Relaxed structures: In2CS

The amount of Ti in strained In2CS was varied, by putting it in place of one In atom (3-fold site) in cells of 36, 16 and 8 atoms. In each cell the atoms and the lattice normal to the strained plane relaxed.

Ti substituting for In (3-fold site) in In2CS (P3m1), under +1% of biaxial strain in the (0001) plane (on the ordered crystal's own axes), 5.56% Ti, relaxed in PBEsol (VASP):
{"group": "R3m", "cell": {"a": 11.484, "c": 19.682}, "sites": [["C", "9b", 0.2039, 0.102, 0.7419], ["C", "9b", 0.2218, 0.1109, 0.0712], ["C", "9b", 0.2222, 0.4444, 0.0724], ["In", "3a", 0, 0, 0.0929], ["In", "3a", 0, 0, 0.4262], ["In", "9b", 0.2173, 0.1086, 0.6319], ["In", "9b", 0.2214, 0.1107, 0.9616], ["In", "9b", 0.2222, 0.4443, 0.9629], ["In", "18c", 0.0008, 0.3354, 0.4269], ["S", "3a", 0, 0, 0.2312], ["S", "3a", 0, 0, 0.5638], ["S", "3a", 0, 0, 0.8912], ["S", "18c", 0.0028, 0.3346, 0.232], ["Ti", "3a", 0, 0, 0.7655]]}

Ti substituting for In (3-fold site) in In2CS (P3m1), under +1% of biaxial strain in the (0001) plane (on the ordered crystal's own axes), 12.5% Ti, spin-polarized, relaxed in PBEsol (VASP):
16
Lattice="3.828 -0.0053 -6.5098 -3.828 -0.0053 -6.5098 -3.828 6.6303 0.0053" pbc="T T T"
S -1.914 5.544 -10.677
S -0.021 2.196 -10.648
In -1.914 3.357 -9.372
In -3.853 6.592 -9.379
C -1.914 3.449 -7.208
C -3.7 6.544 -7.205
In -3.846 2.209 -6.843
In 0.018 2.209 -6.843
In -5.742 5.502 -6.836
Ti -1.914 5.508 -6.796
S -1.914 5.524 -4.345
S 0.021 2.202 -4.138
In -1.914 3.344 -2.946
In -3.803 6.597 -2.869
C -1.914 3.319 -0.79
C -3.956 6.549 -0.695
